Relaxed structures from a DFT study of Hf on Ge's site in GeSe (Pnma)

They can include metastable forms and reference structures, such as a clean host or a free molecule. Learned potentials proposed many of the starting structures, and made any amorphous part.

A periodic cell (Ge23HfSe24, charge +2), relaxed in DD-RSH-CAM:
48
Lattice="0 -3.7969 -9.0978 0 -11.3908 0 -10.9665 0 -4.5489" pbc="T T T"
Se -9.5 -12.319 -11.692
Se -9.511 -4.694 -11.622
Se -9.299 -8.511 -11.465
Ge -7.047 -12.325 -10.88
Ge -6.846 -8.468 -10.805
Ge -7.053 -4.605 -10.794
Ge -1.391 -12.292 -9.565
Ge -1.342 -4.873 -9.539
Ge -1.349 -8.606 -9.428
Se -7.29 -10.418 -9.183
Se -7.217 -6.55 -9.117
Se -7.45 -2.723 -9.119
Se -3.786 -12.424 -9.024
Se -3.871 -8.611 -9.029
Se -3.746 -4.81 -9.038
Ge -9.702 -10.375 -8.478
Ge -9.692 -6.561 -8.507
Ge -9.894 -2.807 -8.361
Ge -4.166 -10.517 -7.329
Ge -4.164 -6.725 -7.347
Ge -3.996 -2.939 -7.334
Se -1.634 -10.449 -6.874
Se -1.429 -2.865 -6.948
Se -1.642 -6.715 -6.846
Se -9.284 -4.717 -6.811
Se -9.345 -12.199 -6.681
Se -9.355 -8.535 -6.725
Ge -6.763 -4.648 -6.252
Ge -6.825 -12.225 -6.175
Ge -6.829 -8.521 -6.186
Ge -1 -12.307 -5.271
Ge -1.022 -4.821 -5.264
Ge -1.229 -8.59 -5.156
Se -3.521 -12.427 -4.554
Se -7.454 -10.389 -4.556
Se -7.075 -6.568 -4.574
Se -3.708 -8.638 -4.495
Se -3.505 -4.798 -4.491
Se -7.126 -2.78 -4.534
Hf -10.195 -10.434 -4.414
Ge -9.588 -6.507 -4.151
Ge -9.621 -2.901 -4.102
Ge -4.018 -10.577 -2.877
Ge -4.082 -6.689 -2.862
Ge -4.007 -2.906 -2.881
Se -1.485 -10.493 -2.082
Se -1.614 -6.669 -2.106
Se -1.555 -2.912 -2.072

A periodic cell (Ge23HfSe24, charge +1, net moment 1 μB), relaxed in DD-RSH-CAM:
48
Lattice="0 -3.7969 -9.0978 0 -11.3908 0 -10.9665 0 -4.5489" pbc="T T T"
Se -9.438 -12.274 -11.59
Se -9.472 -4.752 -11.502
Se -9.266 -8.508 -11.424
Ge -6.988 -12.324 -10.834
Ge -6.815 -8.463 -10.763
Ge -7.008 -4.633 -10.719
Ge -1.317 -8.601 -9.493
Se -7.256 -10.405 -9.144
Se -3.685 -4.787 -9.053
Se -7.443 -2.73 -9.093
Se -3.748 -12.452 -9.019
Se -3.816 -8.598 -9.026
Se -7.177 -6.57 -9.039
Ge -9.705 -10.375 -8.508
Ge -9.668 -6.595 -8.488
Ge -9.914 -2.784 -8.334
Ge -4.123 -10.521 -7.355
Ge -4.075 -6.698 -7.34
Ge -4.003 -2.948 -7.337
Se -1.434 -2.867 -6.867
Se -1.628 -10.452 -6.83
Se -1.577 -6.703 -6.841
Se -9.326 -4.72 -6.797
Se -9.37 -12.164 -6.688
Se -9.381 -8.558 -6.728
Ge -6.806 -4.643 -6.274
Ge -6.837 -12.239 -6.208
Ge -6.84 -8.517 -6.215
Ge -1.19 -12.3 -5.166
Ge -1.028 -4.819 -5.214
Ge -1.317 -8.586 -5.106
Se -3.717 -12.481 -4.669
Se -7.387 -10.399 -4.558
Se -3.835 -8.565 -4.616
Se -7.094 -6.564 -4.595
Se -7.175 -2.778 -4.561
Se -3.522 -4.8 -4.488
Hf -10.1 -10.435 -4.19
Ge -9.586 -6.529 -4.086
Ge -9.654 -2.88 -4.039
Ge -4.264 -10.549 -3.037
Ge -4.114 -6.695 -2.878
Ge -4.027 -2.907 -2.889
Se -1.809 -10.486 -2.401
Se -1.633 -6.732 -2.121
Se -1.55 -2.847 -2.106
Ge -1.367 -8.724 -0.636
Ge -1.32 -0.823 -0.622

A periodic cell (Ge23HfSe24), relaxed in DD-RSH-CAM:
48
Lattice="0 -3.7969 -9.0978 0 -11.3908 0 -10.9665 0 -4.5489" pbc="T T T"
Hf -10.097 -14.255 -13.196
Ge -9.704 -6.663 -13.113
Se -9.422 -12.27 -11.555
Se -9.458 -4.773 -11.45
Se -9.24 -8.515 -11.412
Ge -6.958 -12.346 -10.821
Ge -6.794 -8.464 -10.749
Ge -6.984 -4.635 -10.689
Se -3.653 -12.478 -9.08
Se -7.225 -10.416 -9.134
Se -3.759 -8.597 -9.059
Se -3.622 -4.769 -9.092
Se -7.441 -2.736 -9.08
Se -7.156 -6.574 -9.012
Ge -9.702 -10.376 -8.539
Ge -9.671 -6.61 -8.507
Ge -9.987 -2.782 -8.304
Ge -4.063 -10.541 -7.418
Ge -4.004 -6.682 -7.38
Ge -4.008 -2.933 -7.392
Se -1.597 -10.461 -6.817
Se -9.37 -8.564 -6.767
Se -1.533 -6.696 -6.82
Se -9.361 -4.734 -6.799
Se -1.447 -2.899 -6.836
Se -9.408 -12.135 -6.679
Ge -6.836 -4.641 -6.282
Ge -6.869 -12.242 -6.213
Ge -6.834 -8.516 -6.237
Ge -1.256 -12.3 -5.124
Ge -1.343 -8.598 -5.069
Ge -1.125 -4.822 -5.122
Se -3.782 -12.494 -4.72
Se -3.88 -8.564 -4.658
Se -7.385 -10.394 -4.555
Se -7.102 -6.572 -4.609
Se -3.626 -4.819 -4.585
Se -7.209 -2.778 -4.568
Ge -9.608 -6.55 -4.069
Ge -4.248 -10.55 -3.061
Ge -4.122 -6.7 -2.913
Ge -4.01 -2.933 -2.933
Se -1.767 -10.495 -2.499
Se -1.65 -6.768 -2.2
Se -1.545 -2.856 -2.19
Ge -1.243 -8.832 -0.636
Ge -1.283 -4.821 -0.552
Ge -1.229 -0.683 -0.58
